Relaxed structures: WRu3Al2

In WRu3Al2, a fraction x of the Al atoms was replaced by Ga. Every composition used one cell of 12 atoms with 4 of these sites, and the atoms and the lattice relaxed.

WRu3Al2 (P4/mmm), relaxed in PBEsol:
{"group": "P4/mmm", "cell": {"a": 2.996, "c": 9.134}, "sites": [["Al", "2g", 0, 0, 0.3438], ["Ru", "1d", 0.5, 0.5, 0.5], ["Ru", "2h", 0.5, 0.5, 0.1718], ["W", "1a", 0, 0, 0]]}

W2Ru6Al3Ga (I4mm), relaxed in r2SCAN:
{"group": "I4mm", "cell": {"a": 4.263, "c": 18.271}, "sites": [["Al", "2a", 0, 0, 0.3281], ["Al", "2a", 0, 0, 0.6724], ["Al", "2a", 0, 0, 0.8278], ["Ga", "2a", 0, 0, 0.1718], ["Ru", "4b", 0, 0.5, 0.0855], ["Ru", "4b", 0, 0.5, 0.2501], ["Ru", "4b", 0, 0.5, 0.4146], ["W", "2a", 0, 0, 0.4996], ["W", "2a", 0, 0, 0.9999]]}

WRu3AlGa (I4/mmm), relaxed in r2SCAN:
{"group": "I4/mmm", "cell": {"a": 4.268, "c": 18.272}, "sites": [["Al", "4e", 0, 0, 0.328], ["Ga", "4e", 0, 0, 0.1717], ["Ru", "4d", 0, 0.5, 0.25], ["Ru", "8g", 0, 0.5, 0.0854], ["W", "2a", 0, 0, 0], ["W", "2b", 0, 0, 0.5]]}

WRu3AlGa (I4/mmm), relaxed in HSE06:
{"group": "I4/mmm", "cell": {"a": 4.266, "c": 18.146}, "sites": [["Al", "4e", 0, 0, 0.3275], ["Ga", "4e", 0, 0, 0.172], ["Ru", "4d", 0, 0.5, 0.25], ["Ru", "8g", 0, 0.5, 0.0842], ["W", "2a", 0, 0, 0], ["W", "2b", 0, 0, 0.5]]}

WRu3AlGa (I4/mmm), relaxed in HSE12s:
{"group": "I4/mmm", "cell": {"a": 4.257, "c": 18.082}, "sites": [["Al", "4e", 0, 0, 0.3273], ["Ga", "4e", 0, 0, 0.172], ["Ru", "4d", 0, 0.5, 0.25], ["Ru", "8g", 0, 0.5, 0.084], ["W", "2a", 0, 0, 0], ["W", "2b", 0, 0, 0.5]]}

W2Ru6AlGa3 (I4mm), relaxed in r2SCAN:
{"group": "I4mm", "cell": {"a": 4.274, "c": 18.27}, "sites": [["Al", "2a", 0, 0, 0.6719], ["Ga", "2a", 0, 0, 0.1712], ["Ga", "2a", 0, 0, 0.3286], ["Ga", "2a", 0, 0, 0.8282], ["Ru", "4b", 0, 0.5, 0.0853], ["Ru", "4b", 0, 0.5, 0.25], ["Ru", "4b", 0, 0.5, 0.4145], ["W", "2a", 0, 0, 0.0004], ["W", "2a", 0, 0, 0.5001]]}

WRu3Ga2 (P4/mmm), relaxed in PBEsol:
{"group": "P4/mmm", "cell": {"a": 3.006, "c": 9.144}, "sites": [["Ga", "2g", 0, 0, 0.342], ["Ru", "1d", 0.5, 0.5, 0.5], ["Ru", "2h", 0.5, 0.5, 0.1721], ["W", "1a", 0, 0, 0]]}

WRu3Ga2 (P4/mmm), relaxed in r2SCAN:
{"group": "P4/mmm", "cell": {"a": 3.026, "c": 9.136}, "sites": [["Ga", "2g", 0, 0, 0.3426], ["Ru", "1d", 0.5, 0.5, 0.5], ["Ru", "2h", 0.5, 0.5, 0.1708], ["W", "1a", 0, 0, 0]]}

WRu3Ga2 (P4/mmm), relaxed in HSE06:
{"group": "P4/mmm", "cell": {"a": 3.023, "c": 9.091}, "sites": [["Ga", "2g", 0, 0, 0.3429], ["Ru", "1d", 0.5, 0.5, 0.5], ["Ru", "2h", 0.5, 0.5, 0.1683], ["W", "1a", 0, 0, 0]]}
